Relaxed structures: GeSiCSn

Films of GeSiCSn with (11-20) faces were cut to different thicknesses. Each has the bulk's composition, and bare surfaces. Indices refer to the conventional cell of the ordered crystal (R3m). The in-plane lattice was held at the bulk's, and all atoms relaxed.

The (11-20) surface of GeSiCSn (R3m), 9.4 Å film, relaxed in PBE:
20
Lattice="6.5572 0 0 -2.1667 6.1586 0 0 0 20.5386" pbc="T T F"
Ge 2.926 2.475 5.948
Si 2.849 0.172 6.728
Sn -0.976 3.167 6.728
C -0.766 5.315 6.843
Si 2.031 2.875 8.255
Ge 2.141 5.284 8.318
C 0.242 2.289 8.426
Sn 0.228 0.034 8.451
Ge 3.236 2.266 10.269
Sn -0.777 3.134 10.269
C -0.858 5.398 10.269
Si 0.906 6.025 10.269
Sn 0.228 0.034 12.088
C 0.242 2.289 12.112
Ge 2.141 5.284 12.221
Si 2.031 2.875 12.283
C -0.766 5.315 13.695
Si 2.849 0.172 13.81
Sn -0.976 3.167 13.811
Ge 2.926 2.475 14.59
